Monoclinic Y4Ge2BrCl3 from first principles

This crystal was modelled from Y2GeCl2 (P-3m1) by replacing 25% of the Cl by Br in an ordered pattern.

r2SCAN+D3(BJ): meta-GGA DFT, gave the structure
HSE06+D3(BJ): hybrid DFT, relaxed for itself
rVV10: plane-wave DFT, relaxed for itself

Computing times, on virtual CPUs of a shared AMD EPYC server
Method | k-points | One run
r2SCAN+D3(BJ) | 8×8×8 | 2.6 min on 2 CPUs
rVV10 | 8×8×8 | 1.8 min on 2 CPUs
HSE06+D3(BJ) | 4×4×4 | 2.4 min on 2 CPUs
One run is the wall time to compute the 10-atom cell from scratch, at fixed geometry with those k-points, plus any analysis of its bands, orbitals and charges, which differs between methods. Semilocal runs correct the energies, forces and stresses of HSE06+D3(BJ) for a coarse k-mesh, and a single run's time leaves them out.

The formation energy's elemental references include the Br2 molecule. HSE06+D3(BJ): In tests on layered crystals, this functional made a layer's own lattice about 1% too small, and put the layers about 3% too close. The HSE06+D3(BJ) k-mesh is coarse, which can put its gap about 0.05 eV off.

data_Y4Ge2BrCl3
_symmetry_space_group_name_H-M 'Cm'
_symmetry_Int_Tables_number 8
_cell_length_a 20.015
_cell_length_b 4.081
_cell_length_c 7.061
_cell_angle_alpha 90
_cell_angle_beta 110.65
_cell_angle_gamma 90
loop_
_atom_site_label
_atom_site_fract_x
_atom_site_fract_y
_atom_site_fract_z
Br1 0.3222 0 0.6545
Cl1 0.8321 0 0.1663
Cl2 0.669 0 0.3338
Cl3 0.1693 0 0.8381
Ge1 0.0005 0 0.0008
Ge2 0.5016 0 0.5013
Y1 0.0874 0 0.4201
Y2 0.5865 0 0.9206
Y3 0.9162 0 0.58
Y4 0.4152 0 0.0845

Property | r2SCAN+D3(BJ) | HSE06+D3(BJ) | rVV10
Band gap (eV) | 0.27 | 0.37 | 0.04
Formation energy (eV/atom) | −1.939 | −1.891 | −1.738
Volume per atom (Å³) | 26.98 | 25.99 | 27.26
Bulk modulus (GPa) | n/a | n/a | 31
Harmonic-mean hole mass (m_e) | n/a | 0.53 | n/a
Shear modulus (GPa) | n/a | n/a | 17

The r2SCAN+D3(BJ) gap is so narrow that the bands may be crossed or inverted.

At 0 K, r2SCAN+D3(BJ) finds no imaginary vibration at the zone centre.